Trigonal Ag6As2O6SeS from first principles

This crystal was modelled from Ag3NO3Se (R3c) by replacing 50% of the Se by S in an ordered pattern, then replacing N by As.

We optimised the atoms and lattice with plane-wave r2SCAN in our DFT code, keeping the symmetry. We then ran the hybrid HSE06 (VASP) on the result. For comparison we relaxed it with PBEsol (our DFT code).

Computing times, on virtual CPUs of a shared AMD EPYC server
Method | k-points | One run
r2SCAN (our DFT code) | 4×4×4 | 77 s on 1 CPU
PBEsol (our DFT code) | 4×4×4 | 44 s on 1 CPU
r2SCAN+D3(BJ) (our DFT code) | 4×4×4 | 54 s on 1 CPU
TASK (VASP) | 4×4×4 | not given
MN12-SX (VASP) | 3×3×3 | not given
HSE06 (VASP) | 3×3×3 | not given
One run is the wall time to compute the 16-atom cell from scratch, at fixed geometry with those k-points, plus any analysis of its bands, orbitals and charges, which differs between methods.

The formation energy's elemental references include the S8 molecule.

The crystal is trigonal (R3). Its primitive cell in POSCAR format:
Ag6As2O6SeS
1.0
4.4041 2.5427 4.1712
-4.4041 2.5427 4.1712
0 -5.0854 4.1712
As O S Se Ag
2 6 1 1 6
Direct
0.0482 0.0482 0.0482
0.5304 0.5304 0.5304
0.3521 0.3775 0.0892
0.0892 0.3521 0.3775
0.3775 0.0892 0.3521
0.5747 0.878 0.8811
0.878 0.8811 0.5747
0.8811 0.5747 0.878
0.2325 0.2325 0.2325
0.7267 0.7267 0.7267
0.0817 0.2488 0.7128
0.7128 0.0817 0.2488
0.2488 0.7128 0.0817
0.2062 0.7566 0.5489
0.7566 0.5489 0.2062
0.5489 0.2062 0.7566

At 0 K, r2SCAN finds no imaginary vibration at the zone centre, though PBEsol finds it unstable against strain.

Method | Band gap (eV) | Formation energy (eV/atom) | Volume per atom (Å³) | Harmonic-mean electron mass (m_e)
r2SCAN | 0.85 | −0.387 | 17.52 | 0.240
HSE06 | 1.49 | n/a | n/a | n/a
PBEsol | 0.50 | −0.307 | 17.20 | 0.213

In r2SCAN the gap is indirect; the valence edge is mainly As p and Ag d. The machine-learned potential SevenNet-l3i5+D3(BJ) has no result, as it relaxes the crystal to another structure.